Relaxed structures: WMoN2

A uniaxial stress strained WMoN2 along [100]. Positive strain is tensile. Indices refer to the conventional cell of the ordered crystal (Pmm2). On the hexagonal axes of the simpler crystal in which Mo and W aren't told apart, [100] is of the type <11-20>. The atoms and the rest of the lattice relaxed, so that the only stress is the imposed one.

WMoN2 (Pmm2), -1.5% uniaxial strain along [100], relaxed in LDA (SIESTA):
{"group": "Pmm2", "cell": {"a": 2.792, "b": 2.848, "c": 4.933}, "sites": [["Mo", "1b", 0, 0.5, 0.9959], ["N", "1a", 0, 0, 0.3372], ["N", "1c", 0.5, 0, 0.829], ["W", "1d", 0.5, 0.5, 0.5046]]}

WMoN2 (Pmm2), -0.75% uniaxial strain along [100], relaxed in LDA (SIESTA):
{"group": "Pmm2", "cell": {"a": 2.814, "b": 2.842, "c": 4.927}, "sites": [["Mo", "1b", 0, 0.5, 0.9957], ["N", "1a", 0, 0, 0.3374], ["N", "1c", 0.5, 0, 0.8292], ["W", "1d", 0.5, 0.5, 0.5044]]}

WMoN2 (Pmm2), +0.75% uniaxial strain along [100], relaxed in LDA (SIESTA):
{"group": "Pmm2", "cell": {"a": 2.83, "b": 2.856, "c": 4.913}, "sites": [["Mo", "1c", 0.5, 0, 0.0042], ["N", "1a", 0, 0, 0.6622], ["N", "1b", 0, 0.5, 0.1705], ["W", "1d", 0.5, 0.5, 0.4964]]}

WMoN2 (Pmm2), +1.5% uniaxial strain along [100], relaxed in LDA (SIESTA):
{"group": "Pmm2", "cell": {"a": 2.824, "b": 2.877, "c": 4.906}, "sites": [["Mo", "1c", 0.5, 0, 0.0043], ["N", "1a", 0, 0, 0.662], ["N", "1b", 0, 0.5, 0.1703], ["W", "1d", 0.5, 0.5, 0.4968]]}

WMoN2 (Pmm2), +1.5% uniaxial strain along [100], other dimensions held, relaxed in LDA (SIESTA):
{"group": "Pmm2", "cell": {"a": 2.836, "b": 2.877, "c": 4.92}, "sites": [["Mo", "1c", 0.5, 0, 0.0045], ["N", "1a", 0, 0, 0.6619], ["N", "1b", 0, 0.5, 0.1705], ["W", "1d", 0.5, 0.5, 0.4963]]}
